Relaxed structures: GaSe

Sheets with different numbers of (0001) layers were taken from layered GaSe, stacked as in the bulk. Each sheet stands free in vacuum, and its atoms and in-plane lattice relaxed.

A sheet of GaSe (R3m), 1 layer, relaxed in PBE+D3(BJ) (VASP):
4
Lattice="3.7702 0 0 -1.8851 3.2651 0 0 0 17.8002" pbc="T T F"
Se 1.885 1.088 6.491
Ga 0 0 7.676
Ga 0 0 10.123
Se 1.885 1.088 11.308

A sheet of GaSe (R3m), 2 layers, relaxed in PBE+D3(BJ) (VASP):
8
Lattice="3.7711 0 0 -1.8856 3.2659 0 0 0 25.7219" pbc="T T F"
Se 1.886 1.089 6.479
Ga 0 0 7.663
Ga 0 0 10.108
Se 1.886 1.089 11.29
Se 0 0 14.432
Ga 0 2.177 15.612
Ga 0 2.177 18.058
Se 0 0 19.241

A sheet of GaSe (R3m), 4 layers, relaxed in PBE+D3(BJ) (VASP):
16
Lattice="3.7723 0 0 -1.8862 3.2669 0 0 0 41.5653" pbc="T T F"
Se 1.886 1.089 6.478
Ga 0 0 7.661
Ga 0 0 10.106
Se 1.886 1.089 11.287
Se 0 0 14.423
Ga 0 2.178 15.601
Ga 0 2.178 18.044
Se 0 0 19.223
Se 0 2.178 22.342
Ga 1.886 1.089 23.52
Ga 1.886 1.089 25.963
Se 0 2.178 27.143
Se 1.886 1.089 30.277
Ga 0 0 31.457
Ga 0 0 33.903
Se 1.886 1.089 35.086
